Computed properties of Bi2SnTe (I-42d)

Bi2SnTe was built from In2SnTe (I-42d) by replacing In by Bi.

The geometry is from r2SCAN (our DFT code, 500 eV cutoff) under symmetry constraints. Values from PBEsol (our DFT code) follow a separate relaxation.

Computing times, on virtual CPUs of a shared AMD EPYC server
Method | k-points | One run
r2SCAN (our DFT code) | 7×7×7 | 2.3 min on 1 CPU
PBEsol (our DFT code) | 7×7×7 | 88 s on 1 CPU
TPSS (VASP) | 7×7×7 | not given
HSE06 (VASP) | 4×4×4 | not given
One run is the wall time to compute the 8-atom cell from scratch, at fixed geometry with those k-points, plus any analysis of its bands, orbitals and charges, which differs between methods.

The cell's proportions changed by 29% as it relaxed. A machine-learned potential finds that this structure, once disturbed, distorts and gains at least 148 meV per atom. The density of states is a broadened average over interpolated bands, and can be 20% or more from the value at the Fermi level itself.

The crystal is tetragonal (I-42d). Its primitive cell in POSCAR format:
Bi2SnTe
1.0
-3.2773 3.2773 8.0509
3.2773 -3.2773 8.0509
3.2773 3.2773 -8.0509
Bi Sn Te
4 2 2
Direct
0.6257 0.625 0.5007
0.375 0.8757 0.0007
0.1243 0.125 0.4993
0.875 0.3743 0.9993
0.75 0.25 0.5
0 0 0
0.25 0.75 0.5
0.5 0.5 0

At 0 K, r2SCAN finds it unstable, with imaginary vibration at the zone centre (down to 44i cm⁻¹). In r2SCAN it is unstable against its elements.

Formation energy (eV/atom): r2SCAN gives 0.237, PBEsol gives 0.243
Volume per atom (Å³): r2SCAN gives 43.24, PBEsol gives 40.90
Density of states at E_F (states/eV per atom): r2SCAN gives 0.55, PBEsol gives 0.62
Highest phonon at Γ (cm⁻¹): r2SCAN gives 120, PBEsol gives 126

It has no band gap in r2SCAN. GAM in the program VASP has no result, as it relaxes the crystal to another structure. The machine-learned potential SevenNet-0 has no result, as it relaxes the crystal to another structure.